Computed properties of SrZn2Y (Fm-3m)

SrZn2Y was derived from SrMg2Y (Fm-3m) by replacing Mg by Zn.

We optimised the atoms and lattice with plane-wave r2SCAN in our DFT code, keeping the symmetry. For comparison we relaxed it with the hybrid HSE06 (our DFT code).

Computing times, on virtual CPUs of a shared AMD EPYC server
Method | k-points | One run
r2SCAN (our DFT code) | 9×9×9 | 23 s on 1 CPU
rMS-RPBEl (VASP) | 9×9×9 | not given
TPSS (VASP) | 9×9×9 | not given
HSE06 (our DFT code) | 7×7×7 | 20 s on 4 CPUs
One run is the wall time to compute the 4-atom cell from scratch, at fixed geometry with those k-points, plus any analysis of its bands, orbitals and charges, which differs between methods.

The plasma energy is the unscreened one, from the bands' slopes on the Fermi surface, which was sampled on a fine grid of its own, and not on the k-mesh. It is not the plasmon's energy, which is shifted by transitions between bands. Among metals that have been measured, Drude fits to optical data mostly come within 10% of such values for simple and noble metals. They are up to about 40% lower for transition metals and their compounds, and lower still for strongly correlated ones. The resistivity is only the part that phonons cause in a perfect, ordered crystal, by the Boltzmann equation with harmonic phonons and no thermal expansion. ABINIT's is scaled to our DFT code's PBEsol plasma energy. In tests, half of 74 compounds measured 1.1 to 2 times r2SCAN's value, or 1.2 to 2.1 times PBEsol's, in part from their defects. A quarter measured more, carbides often several times as much, and a few about a third less than was computed. HSE06 tends to make a metal's bands too wide and its moments too large, so a GGA is often nearer to measurement.

Property | Method and value
Formation energy (eV/atom) | r2SCAN gives −0.203, HSE06 gives −0.182
Volume per atom (Å³) | r2SCAN gives 25.43, HSE06 gives 26.23
Resistivity from phonons at 300 K (mean over directions), in μΩ cm | r2SCAN gives 37.2
Drude plasma energy (mean over directions), in eV | r2SCAN gives 4.62

It has no band gap in r2SCAN, and the states at the Fermi level are mainly Y d and Zn p. It has none in HSE06 either. LDA in the program VASP disagrees on the volume per atom, giving 23.30 Å³.

At 0 K, r2SCAN finds no imaginary vibration in a supercell of 32 atoms.

The crystal is cubic (Fm-3m). Its primitive cell in POSCAR format:
SrZn2Y
1.0
0 3.7052 3.7052
3.7052 0 3.7052
3.7052 3.7052 0
Zn Sr Y
2 1 1
Direct
0.25 0.25 0.25
0.75 0.75 0.75
0 0 0
0.5 0.5 0.5